Relaxed structures: CrMnSb2O8

In CrMnSb2O8, every Cr atom was replaced by Al, Fe or Ni. Each began in the structure of CrMnSb2O8, and the atoms and the lattice relaxed within its symmetry.

AlMnSb2O8 (Cmmm), spin-polarized, relaxed in PBEsol (VASP):
{"group": "Cmmm", "cell": {"a": 6.366, "b": 6.627, "c": 6.087}, "sites": [["Al", "2d", 0, 0, 0.5], ["Mn", "2a", 0, 0, 0], ["O", "4i", 0, 0.3052, 0], ["O", "4j", 0, 0.2991, 0.5], ["O", "8o", 0.1886, 0, 0.2576], ["Sb", "4l", 0, 0.5, 0.2516]]}

FeMnSb2O8 (Cmmm), spin-polarized, relaxed in PBEsol (VASP):
{"group": "Cmmm", "cell": {"a": 6.435, "b": 6.645, "c": 6.165}, "sites": [["Fe", "2d", 0, 0, 0.5], ["Mn", "2a", 0, 0, 0], ["O", "4i", 0, 0.2996, 0], ["O", "4j", 0, 0.3061, 0.5], ["O", "8o", 0.1908, 0, 0.2403], ["Sb", "4l", 0, 0.5, 0.2483]]}

NiMnSb2O8 (Cmmm), spin-polarized, relaxed in PBEsol (VASP):
{"group": "Cmmm", "cell": {"a": 6.366, "b": 6.509, "c": 6.172}, "sites": [["Mn", "2a", 0, 0, 0], ["Ni", "2d", 0, 0, 0.5], ["O", "4i", 0, 0.2978, 0], ["O", "4j", 0, 0.3033, 0.5], ["O", "8o", 0.1889, 0, 0.2373], ["Sb", "4l", 0, 0.5, 0.2507]]}

AlMnSb2O8 (Cmmm), held on the lattice of CrMnSb2O8, spin-polarized, relaxed in r2SCAN (VASP):
{"group": "Cmmm", "cell": {"a": 6.424, "b": 6.748, "c": 6.099}, "sites": [["Al", "2d", 0, 0, 0.5], ["Mn", "2a", 0, 0, 0], ["O", "4i", 0, 0.3122, 0], ["O", "4j", 0, 0.3034, 0.5], ["O", "8o", 0.1893, 0, 0.2581], ["Sb", "4l", 0, 0.5, 0.2509]]}

AlMnSb2O8 (Cmmm), held on the lattice of CrMnSb2O8, spin-polarized, relaxed in PBEsol (VASP):
{"group": "Cmmm", "cell": {"a": 6.421, "b": 6.604, "c": 6.168}, "sites": [["Al", "2d", 0, 0, 0.5], ["Mn", "2a", 0, 0, 0], ["O", "4i", 0, 0.3052, 0], ["O", "4j", 0, 0.2994, 0.5], ["O", "8o", 0.189, 0, 0.2576], ["Sb", "4l", 0, 0.5, 0.2518]]}
